Crystal record: Y2Cu9Co3As7 (P-6)

The starting structure is that of Pr2Cu9Mn3As7 (P-6), with Mn replaced by Co, and Pr replaced by Y.

VASP relaxed the atoms and the lattice in PBE, with PBE PAW potentials (Co, Cu, As, Y_sv), a 520 eV cutoff, Gaussian smearing of 0.1 eV and 3×3×7 k-points along the computed cell's own vectors. The spins are collinear and spin–orbit coupling is left out, so no moment has an orbital part. An atom's moment is the part within a sphere round it, so the atoms' moments needn't add up to the cell's. In a test, a search of spin orders like the one below ended with antiparallel spins for three in four known antiferromagnets, and with parallel ones for seven in eight ferromagnets.

Computing times, on virtual CPUs of a shared Intel Xeon server
Method | k-points | Work | Runs | Total CPU time
PBE (VASP) | 3×3×7 | 1 cell of 21 atoms, relaxed | 5 | 4.8 h
A total includes any relaxation, mostly from another method's geometry, and further runs for band edges, spin states, other properties or references, whose cells and meshes can differ.

The PBE formation energy is against the pure elements, each relaxed by the same method, and has no fitted corrections. In a test on known compounds, such values lay typically 0.05 eV per atom from measured enthalpies, and over 0.18 in one case of ten. It doesn't show whether the crystal is stable against other compounds.

Property | Method and value
Net spin moment of the 21-atom cell | PBE gives 0.05 μB
Formation energy | PBE gives −0.226 eV/atom
Volume | PBE gives 14.92 Å³ per atom

In PBE the state given has no atom with a moment of 0.1 μB or more, and no gap or one of under 0.1 eV. Its spins started with sizes of 2.5 μB on Co. The crystal was first relaxed from a start with parallel spins, and one other pattern of signs was then tried at that geometry. The first state is the one given. The other had no atom with a moment of 0.1 μB or more, with a net moment of 0.03 μB for this cell, and lay within 1 meV per atom of Co of it, above or below. So small a difference leaves the true order open. The relaxation kept the symmetry of the atoms and their starting spins. Any distortions of under 0.02 Å were then averaged out.

The crystal is hexagonal (P-6). Its 21-atom cell in JSON:
{"lattice_angstrom": [[9.6917, 0.0, 0.0], [-4.8459, 8.3933, 0.0], [0.0, 0.0, 3.8523]], "species": ["Co", "Co", "Co", "Cu", "Cu", "Cu", "Cu", "Cu", "Cu", "Cu", "Cu", "Cu", "As", "As", "As", "As", "As", "As", "As", "Y", "Y"], "fractional": [[0.4002, 0.5421, 0.5], [0.1419, 0.5998, 0.5], [0.4579, 0.8581, 0.5], [0.3735, 0.235, 0.0], [0.8615, 0.6265, 0.0], [0.765, 0.1385, 0.0], [0.6197, 0.7971, 0.0], [0.1773, 0.3803, 0.0], [0.2029, 0.8227, 0.0], [0.7299, 0.6945, 0.5], [0.9646, 0.2701, 0.5], [0.3055, 0.0354, 0.5], [0.5697, 0.5184, 0.0], [0.9487, 0.4303, 0.0], [0.4816, 0.0513, 0.0], [0.7496, 0.9701, 0.5], [0.2205, 0.2504, 0.5], [0.0299, 0.7795, 0.5], [0.3333, 0.6667, 0.0], [0.0, 0.0, 0.0], [0.6667, 0.3333, 0.5]]}

Spin moments in μB, in the same order of atoms:
PBE: 0.02 0.02 0.02 0.00 0.00 0.00 0.00 0.00 0.00 0.00 0.00 0.00 0.00 0.00 0.00 0.00 0.00 0.00 0.00 0.00 0.00